Relaxed structures from a DFT study of interstitial Zn in GaP (F-43m)

They can include metastable forms, forms that only their symmetry keeps from distorting, and reference structures, such as a clean host or a free molecule. Many lattices were held, and may come from another functional.

A supercell with the defect (32 Ga, 32 P and 1 Zn atoms, charge +2), relaxed in r2SCAN:
65
Lattice="0 10.9335 0 -10.9335 0 0 0 0 10.9335" pbc="T T T"
Ga -5.467 -0.001 0.005
Ga -8.192 2.741 0.009
Ga -5.467 5.466 0.009
Ga 0 5.466 0.005
Ga -2.742 8.191 0.009
Ga 0 -0.001 0.11
Ga -2.796 2.794 0.062
Ga -8.138 8.137 0.062
P -9.548 1.385 1.382
P -4.106 1.359 1.373
P -6.83 4.103 1.368
P -1.358 4.108 1.373
P -9.574 6.827 1.373
P -4.102 6.831 1.368
P -1.383 9.55 1.382
P -6.825 9.575 1.373
Ga -8.196 -0.001 2.734
Ga -2.739 -0.001 2.734
Ga -5.467 2.741 2.734
Ga 0 2.737 2.734
Ga -8.192 5.466 2.734
Ga -2.742 5.466 2.734
Ga -5.467 8.191 2.734
Ga 0 8.194 2.734
P -6.825 1.359 4.092
P -1.383 1.385 4.083
P -9.574 4.108 4.092
P -4.102 4.103 4.097
P -6.83 6.831 4.097
P -1.358 6.827 4.092
P -9.548 9.55 4.083
P -4.106 9.575 4.092
Ga 0 -0.001 5.358
Ga -8.139 2.794 5.405
Ga -2.796 8.137 5.405
Ga -5.467 -0.001 5.462
Ga -2.742 2.741 5.458
Ga -5.467 5.466 5.459
Ga 0 5.466 5.462
Ga -8.192 8.191 5.458
P -9.546 1.386 6.813
P -4.115 1.385 6.815
P -6.825 4.108 6.84
P -1.383 4.116 6.815
P -9.548 6.818 6.815
P -4.106 6.827 6.84
P -6.817 9.55 6.815
P -1.385 9.548 6.813
Ga -8.091 -0.001 8.201
Ga -2.843 -0.001 8.201
Zn 0.001 -0.001 8.2
Ga -5.467 2.737 8.2
Ga 0 2.842 8.2
Ga -8.196 5.466 8.2
Ga -2.739 5.466 8.2
Ga 0 8.09 8.201
Ga -5.467 8.194 8.2
P -6.817 1.385 9.584
P -1.385 1.386 9.586
P -9.548 4.116 9.583
P -4.106 4.108 9.558
P -6.825 6.827 9.558
P -1.383 6.818 9.584
P -9.546 9.547 9.586
P -4.115 9.55 9.583

A supercell with the defect (108 Ga, 108 P and 1 Zn atoms, charge +2), relaxed in r2SCAN:
217
Lattice="0 16.4002 0 -16.4002 0 0 0 0 16.4002" pbc="T T T"
Ga -5.489 0.002 0.008
Ga -13.655 2.745 0.011
Ga -8.202 2.738 0.004
Ga -10.929 5.471 0.002
Ga -5.477 5.476 0.008
Ga -0.003 5.488 0.008
Ga -13.662 8.199 0.004
Ga -8.2 8.2 0.003
Ga -2.738 8.201 0.005
Ga -16.398 10.911 0.009
Ga -10.923 10.923 0.008
Ga -5.472 10.928 0.003
Ga -8.199 13.662 0.005
Ga -2.746 13.654 0.013
Ga -10.912 16.397 0.008
Ga -0.001 -0.001 0.119
Ga -2.803 2.801 0.07
Ga -13.598 13.596 0.07
P -15.014 1.386 1.391
P -9.563 1.369 1.372
P -4.111 1.356 1.378
P -12.295 4.105 1.372
P -6.835 4.101 1.368
P -1.357 4.11 1.377
P -15.031 6.837 1.372
P -9.566 6.834 1.368
P -4.102 6.834 1.369
P -12.299 9.565 1.368
P -6.835 9.565 1.369
P -1.37 9.562 1.373
P -15.044 12.289 1.378
P -9.566 12.298 1.369
P -4.107 12.293 1.373
P -12.29 15.043 1.377
P -6.838 15.03 1.373
P -1.387 15.013 1.392
Ga -8.2 0 2.738
Ga -10.929 2.736 2.737
Ga -5.477 2.741 2.744
Ga -13.665 5.471 2.737
Ga -8.201 5.47 2.736
Ga -2.741 5.477 2.744
Ga -10.93 8.199 2.736
Ga -5.47 8.2 2.737
Ga 0 8.2 2.738
Ga -13.659 10.923 2.744
Ga -8.2 10.93 2.737
Ga -2.737 10.928 2.739
Ga -10.923 13.659 2.744
Ga -5.472 13.664 2.739
Ga -2.742 0.002 2.756
Ga -0.003 2.741 2.755
Ga -16.398 13.658 2.756
Ga -13.659 16.397 2.755
P -12.295 1.369 4.104
P -6.836 1.366 4.102
P -1.368 1.368 4.106
P -15.031 4.105 4.104
P -9.566 4.102 4.1
P -4.102 4.101 4.102
P -12.299 6.834 4.1
P -6.834 6.834 4.101
P -1.367 6.835 4.102
P -15.034 9.564 4.102
P -9.566 9.566 4.101
P -4.102 9.565 4.102
P -12.299 12.298 4.102
P -6.835 12.298 4.102
P -1.37 12.294 4.105
P -15.032 15.032 4.106
P -9.565 15.034 4.102
P -4.106 15.03 4.105
Ga -10.928 0 5.466
Ga -5.472 0 5.467
Ga 0 0 5.467
Ga -13.662 2.738 5.465
Ga -8.2 2.737 5.466
Ga -2.738 2.738 5.468
Ga -10.93 5.47 5.465
Ga -5.47 5.47 5.468
Ga 0 5.472 5.466
Ga -13.663 8.2 5.466
Ga -8.2 8.2 5.466
Ga -2.737 8.2 5.467
Ga -10.93 10.93 5.468
Ga -5.47 10.93 5.466
Ga 0 10.928 5.467
Ga -13.662 13.662 5.468
Ga -8.2 13.664 5.467
Ga -2.738 13.662 5.466
P -15.032 1.368 6.827
P -9.564 1.366 6.83
P -4.105 1.369 6.829
P -12.298 4.102 6.831
P -6.834 4.102 6.832
P -1.369 4.106 6.829
P -15.034 6.836 6.831
P -9.566 6.834 6.832
P -4.102 6.834 6.833
P -12.298 9.566 6.832
P -6.834 9.566 6.833
P -1.367 9.564 6.831
P -15.031 12.295 6.829
P -9.566 12.299 6.833
P -4.102 12.298 6.832
P -12.295 15.031 6.829
P -6.836 15.034 6.831
P -1.368 15.032 6.827
Ga -13.658 0.004 8.178
Ga -8.2 0 8.195
Ga -16.396 2.742 8.178
Ga -10.922 2.743 8.188
Ga -5.471 2.736 8.196
Ga -13.657 5.478 8.188
Ga -8.198 5.471 8.196
Ga -2.735 5.471 8.196
Ga -10.93 8.202 8.196
Ga -5.47 8.199 8.197
Ga 0 8.2 8.195
Ga -13.664 10.929 8.196
Ga -8.201 10.931 8.197
Ga -2.741 10.923 8.19
Ga -10.929 13.665 8.196
Ga -5.477 13.659 8.19
Ga -0.003 13.659 8.178
Ga -2.741 16.397 8.178
P -1.385 1.387 9.542
P -15.014 15.015 9.542
P -12.288 1.358 9.555
P -6.837 1.369 9.561
P -15.042 4.112 9.555
P -9.564 4.102 9.564
P -4.105 4.105 9.561
P -12.298 6.836 9.564
P -6.834 6.835 9.565
P -1.369 6.838 9.561
P -15.031 9.563 9.561
P -9.566 9.566 9.565
P -4.102 9.565 9.565
P -12.295 12.295 9.561
P -6.835 12.298 9.565
P -1.357 12.29 9.556
P -9.562 15.031 9.561
P -4.11 15.043 9.556
Ga 0 0 10.815
Ga -10.911 0.004 10.925
Ga -8.198 2.738 10.928
Ga -2.745 2.745 10.922
Ga -13.596 2.804 10.862
Ga -16.396 5.489 10.925
Ga -10.922 5.478 10.924
Ga -5.471 5.471 10.931
Ga -13.662 8.202 10.929
Ga -8.2 8.201 10.929
Ga -2.738 8.199 10.929
Ga -10.929 10.929 10.931
Ga -5.477 10.923 10.925
Ga -0.003 10.912 10.925
Ga -2.803 13.597 10.865
Ga -13.655 13.656 10.922
Ga -8.201 13.662 10.929
Ga -5.488 16.397 10.925
P -15.012 1.388 12.278
P -9.56 1.368 12.298
P -4.124 1.386 12.281
P -12.288 4.112 12.308
P -6.837 4.105 12.297
P -1.385 4.125 12.28
P -15.032 6.84 12.298
P -9.564 6.836 12.3
P -4.105 6.837 12.297
P -12.295 9.563 12.297
P -6.836 9.565 12.301
P -1.368 9.561 12.299
P -15.014 12.276 12.281
P -9.563 12.295 12.297
P -4.111 12.289 12.31
P -12.275 15.015 12.28
P -6.839 15.032 12.299
P -1.386 15.014 12.281
Zn -16.397 0 13.666
Ga -13.548 0 13.667
Ga -8.2 0 13.667
Ga -2.852 -0.001 13.668
Ga -10.911 2.742 13.663
Ga -5.488 2.741 13.67
Ga 0 2.852 13.666
Ga -13.658 5.489 13.663
Ga -8.2 5.472 13.666
Ga -2.741 5.488 13.67
Ga -10.928 8.2 13.667
Ga -5.472 8.2 13.667
Ga 0 8.2 13.667
Ga -13.659 10.912 13.67
Ga -8.2 10.928 13.667
Ga -2.742 10.911 13.664
Ga -0.001 13.548 13.668
Ga -10.912 13.659 13.67
Ga -5.489 13.658 13.664
P -6.839 1.368 15.035
P -9.562 4.106 15.036
P -4.11 4.11 15.024
P -12.295 6.838 15.036
P -6.836 6.835 15.033
P -1.368 6.839 15.035
P -15.032 9.561 15.035
P -9.565 9.564 15.033
P -4.106 9.562 15.037
P -12.29 12.29 15.024
P -6.838 12.294 15.037
P -9.561 15.032 15.035
P -12.275 1.387 15.052
P -1.386 1.386 15.053
P -15.014 4.125 15.052
P -1.387 12.275 15.054
P -15.013 15.013 15.054
P -4.125 15.013 15.054

A supercell with the defect (32 Ga, 32 P and 1 Zn atoms, charge +2), relaxed in HSE06 with r2SCAN's correction to the forces for the k-mesh:
65
Lattice="0 10.9251 0 -10.9251 0 0 0 0 10.9251" pbc="T T T"
Ga -5.463 -0.001 0.004
Ga -8.185 2.739 0.009
Ga -5.463 5.462 0.008
Ga 0 5.462 0.004
Ga -2.74 8.185 0.009
Ga 0 -0.001 0.108
Ga -2.796 2.796 0.065
Ga -8.129 8.128 0.065
P -9.541 1.383 1.381
P -4.104 1.358 1.373
P -6.825 4.1 1.367
P -1.356 4.105 1.373
P -9.567 6.821 1.373
P -4.098 6.826 1.367
P -1.382 9.542 1.38
P -6.819 9.568 1.373
Ga -8.19 -0.001 2.732
Ga -2.736 0 2.731
Ga -5.463 2.738 2.732
Ga 0 2.735 2.732
Ga -8.186 5.462 2.732
Ga -2.74 5.462 2.731
Ga -5.463 8.185 2.731
Ga 0 8.189 2.731
P -6.82 1.358 4.089
P -1.383 1.383 4.081
P -9.567 4.105 4.089
P -4.099 4.1 4.094
P -6.825 6.826 4.094
P -1.356 6.821 4.088
P -9.542 9.542 4.081
P -4.104 9.568 4.088
Ga 0 0 5.355
Ga -8.129 2.795 5.398
Ga -2.796 8.128 5.397
Ga -5.463 -0.001 5.459
Ga -2.74 2.739 5.454
Ga -5.463 5.462 5.455
Ga 0 5.462 5.459
Ga -8.185 8.184 5.454
P -9.535 1.389 6.804
P -4.112 1.383 6.81
P -6.82 4.105 6.836
P -1.383 4.112 6.81
P -9.541 6.813 6.81
P -4.104 6.821 6.835
P -6.812 9.542 6.81
P -1.388 9.536 6.804
Ga -8.086 -0.001 8.194
Ga -2.84 -0.001 8.194
Ga -5.463 2.735 8.194
Ga 0 2.838 8.194
Ga -8.19 5.462 8.194
Ga -2.736 5.462 8.194
Ga 0 8.085 8.194
Ga -5.462 8.189 8.194
Zn -0.001 10.924 8.194
P -6.812 1.383 9.576
P -1.388 1.389 9.582
P -9.541 4.112 9.576
P -4.104 4.105 9.55
P -6.819 6.821 9.55
P -1.382 6.813 9.576
P -9.536 9.536 9.582
P -4.112 9.542 9.576

A supercell with the defect (32 Ga, 32 P and 1 Zn atoms, charge +2), relaxed in PBEsol with r2SCAN's correction to the forces for the k-mesh:
65
Lattice="0 10.9486 0 -10.9486 0 0 0 0 10.9486" pbc="T T T"
Ga -8.203 2.745 0.009
Ga -5.475 5.474 0.008
Ga -0.001 5.473 0.003
Ga -2.747 8.201 0.01
Ga -5.475 10.947 0.003
Ga 0 -0.001 0.103
Ga -2.801 2.798 0.064
Ga -8.151 8.147 0.064
P -9.561 1.387 1.382
P -4.114 1.358 1.376
P -6.839 4.109 1.37
P -1.359 4.114 1.375
P -9.59 6.835 1.376
P -4.108 6.84 1.371
P -6.834 9.59 1.375
P -1.386 9.562 1.382
Ga -8.209 -0.001 2.737
Ga -5.475 2.745 2.738
Ga 0 2.739 2.737
Ga -8.203 5.473 2.738
Ga -2.746 5.473 2.738
Ga -5.475 8.203 2.737
Ga -0.001 8.208 2.738
Ga -2.74 10.947 2.738
P -6.834 1.359 4.097
P -1.385 1.387 4.09
P -9.589 4.114 4.097
P -4.107 4.109 4.102
P -6.839 6.841 4.102
P -1.359 6.836 4.097
P -9.561 9.563 4.09
P -4.113 9.59 4.097
Ga 0 -0.001 5.372
Ga -8.15 2.799 5.412
Ga -2.801 8.147 5.413
Ga -5.474 -0.001 5.472
Ga -2.746 2.745 5.466
Ga -5.475 5.473 5.466
Ga 0 5.474 5.472
Ga -8.203 8.202 5.466
P -9.559 1.389 6.822
P -4.119 1.387 6.824
P -1.386 4.121 6.824
P -9.561 6.829 6.824
P -6.827 9.563 6.823
P -1.388 9.56 6.82
P -6.834 4.114 6.852
P -4.113 6.835 6.853
Ga -8.109 -0.001 8.212
Ga -2.84 -0.001 8.212
Ga -5.474 2.739 8.212
Ga 0 2.84 8.212
Ga -8.209 5.474 8.212
Ga -2.74 5.473 8.212
Ga 0 8.108 8.212
Ga -5.475 8.208 8.212
Zn -0.001 10.947 8.212
P -6.827 1.387 9.597
P -1.388 1.391 9.6
P -9.561 4.121 9.597
P -4.113 4.114 9.57
P -6.834 6.836 9.57
P -1.386 6.829 9.597
P -9.557 9.56 9.6
P -4.119 9.562 9.597
